Sn2PtSe3S3 (P1)

Sn2PtSe3S3 was derived from Sn2PtSe6 (P-31m; itself made from SnSe2 by substitution) by replacing 50% of the Se by S in an ordered pattern.

r2SCAN+rVV10: meta-GGA DFT (our DFT code), gave the structure
HSE06: hybrid DFT (VASP), at the r2SCAN+rVV10 geometry
rVV10: plane-wave DFT (our DFT code), relaxed for itself

Computing times, on virtual CPUs of a shared AMD EPYC server
Method | k-points | One run
r2SCAN+rVV10 (our DFT code) | 5×5×4 | 2 min on 1 CPU
rVV10 (our DFT code) | 5×5×4 | 96 s on 1 CPU
r2SCAN (VASP) | 5×5×4 | not given
OFR2 (VASP) | 5×5×4 | not given
DD-RSH-CAM (VASP) | 3×3×3 | not given
HSE06 (VASP) | 3×3×3 | not given
One run is the wall time to compute the 9-atom cell from scratch, at fixed geometry with those k-points, plus any analysis of its bands, orbitals and charges, which differs between methods. One run of DD-RSH-CAM (VASP) leaves out the run for its permittivity.

Spin-orbit coupling is left out of the properties listed below, though the crystal holds Pt. The formation energy's elemental references include the S8 molecule.

{"space_group": "P1 (No. 1)", "abc_angstrom": [6.019, 6.386, 6.396], "angles": [60.16, 89.19, 87.53], "sites": [["S", "1a", 0.226, 0.2979, 0.0018], ["S", "1a", 0.7781, 0.7001, 0.9988], ["Se", "1a", 0.2565, 0.6776, 0.3147], ["Se", "1a", 0.7513, 0.0094, 0.3084], ["S", "1a", 0.2312, 0.9914, 0.6899], ["Se", "1a", 0.7476, 0.3238, 0.6846], ["Sn", "1a", 0.004, 0.6667, 0.6731], ["Sn", "1a", 0.0038, 0.3331, 0.3318], ["Pt", "1a", 0.0015, 0.9999, 0.9969]]}

At 0 K, r2SCAN+rVV10 finds no imaginary vibration at the zone centre. Its r2SCAN+rVV10 energy of mixing from Sn2PtSe6 and Sn2PtS6 in the P-31m structure is +3 meV/atom.

Method | Band gap (eV) | Formation energy (eV/atom) | Volume per atom (Å³) | Bulk modulus (GPa)
r2SCAN+rVV10 | 1.32 | −0.533 | 23.67 | n/a
HSE06 | 1.82 | n/a | n/a | n/a
rVV10 | 0.71 | −0.430 | 24.14 | 37

In r2SCAN+rVV10 the gap is indirect; the valence edge is mainly Se p and S p; the conduction edge is mainly Se p and Pt d.